Relaxed structures: BeO

In BeO, every Be atom was replaced by Cd or Ba. Each began in the structure of BeO, and the atoms and the lattice relaxed within its symmetry.

BeO (P63mc), relaxed in HISS+SOC (our DFT code):
{"group": "P6_3mc", "cell": {"a": 2.68, "c": 4.349}, "sites": [["Be", "2b", "1/3", "2/3", 0], ["O", "2b", "1/3", "2/3", 0.378]]}

CdO (P63mc), relaxed in MS2 (VASP):
{"group": "P6_3mc", "cell": {"a": 3.666, "c": 5.657}, "sites": [["Cd", "2b", "1/3", "2/3", 0.9921], ["O", "2b", "1/3", "2/3", 0.3859]]}

CdO (P63mc), relaxed in HISS+SOC (our DFT code):
{"group": "P6_3mc", "cell": {"a": 3.609, "c": 5.669}, "sites": [["Cd", "2b", "1/3", "2/3", 0.995], ["O", "2b", "1/3", "2/3", 0.383]]}

BaO (P63/mmc), relaxed in r2SCAN (our DFT code):
{"group": "P6_3/mmc", "cell": {"a": 4.539, "c": 5.577}, "sites": [["Ba", "2d", "1/3", "2/3", 0.75], ["O", "2c", "1/3", "2/3", 0.25]]}

BaO (P63/mmc), relaxed in MS2 (VASP):
{"group": "P6_3/mmc", "cell": {"a": 4.504, "c": 5.577}, "sites": [["Ba", "2d", "1/3", "2/3", 0.75], ["O", "2c", "1/3", "2/3", 0.25]]}

BaO (P63/mmc), relaxed in HISS+SOC (our DFT code):
{"group": "P6_3/mmc", "cell": {"a": 4.519, "c": 5.544}, "sites": [["Ba", "2d", "1/3", "2/3", 0.75], ["O", "2c", "1/3", "2/3", 0.25]]}
